Relaxed structures: In2AlAs2Sb

In In2AlAs2Sb, every As atom was replaced by N or P. Each began in the structure of In2AlAs2Sb, and the atoms and the lattice relaxed within its symmetry.

In2AlAs2Sb (I-4m2), relaxed in PW91 (SIESTA):
{"group": "I-4m2", "cell": {"a": 4.382, "c": 18.549}, "sites": [["Al", "2d", 0, 0.5, 0.75], ["As", "4e", 0, 0, 0.1799], ["In", "4f", 0, 0.5, 0.0952], ["Sb", "2b", 0, 0, 0.5]]}

In2AlN2Sb (I-4m2), relaxed in PBE (VASP):
{"group": "I-4m2", "cell": {"a": 3.267, "c": 21.22}, "sites": [["Al", "2d", 0, 0.5, 0.75], ["In", "4f", 0, 0.5, 0.1341], ["N", "4e", 0, 0, 0.2025], ["Sb", "2b", 0, 0, 0.5]]}

In2AlP2Sb (I-4m2), relaxed in PBE (VASP):
{"group": "I-4m2", "cell": {"a": 4.255, "c": 18.035}, "sites": [["Al", "2d", 0, 0.5, 0.75], ["In", "4f", 0, 0.5, 0.0998], ["P", "4e", 0, 0, 0.1826], ["Sb", "2b", 0, 0, 0.5]]}

In2AlP2Sb (I-4m2), relaxed in PW91 (SIESTA):
{"group": "I-4m2", "cell": {"a": 4.27, "c": 18.09}, "sites": [["Al", "2d", 0, 0.5, 0.75], ["In", "4f", 0, 0.5, 0.0996], ["P", "4e", 0, 0, 0.1825], ["Sb", "2b", 0, 0, 0.5]]}

In2AlP2Sb (I-4m2), held on the lattice of In2AlAs2Sb, relaxed in PBE (VASP):
{"group": "I-4m2", "cell": {"a": 4.371, "c": 18.507}, "sites": [["Al", "2d", 0, 0.5, 0.75], ["In", "4f", 0, 0.5, 0.0995], ["P", "4e", 0, 0, 0.1822], ["Sb", "2b", 0, 0, 0.5]]}
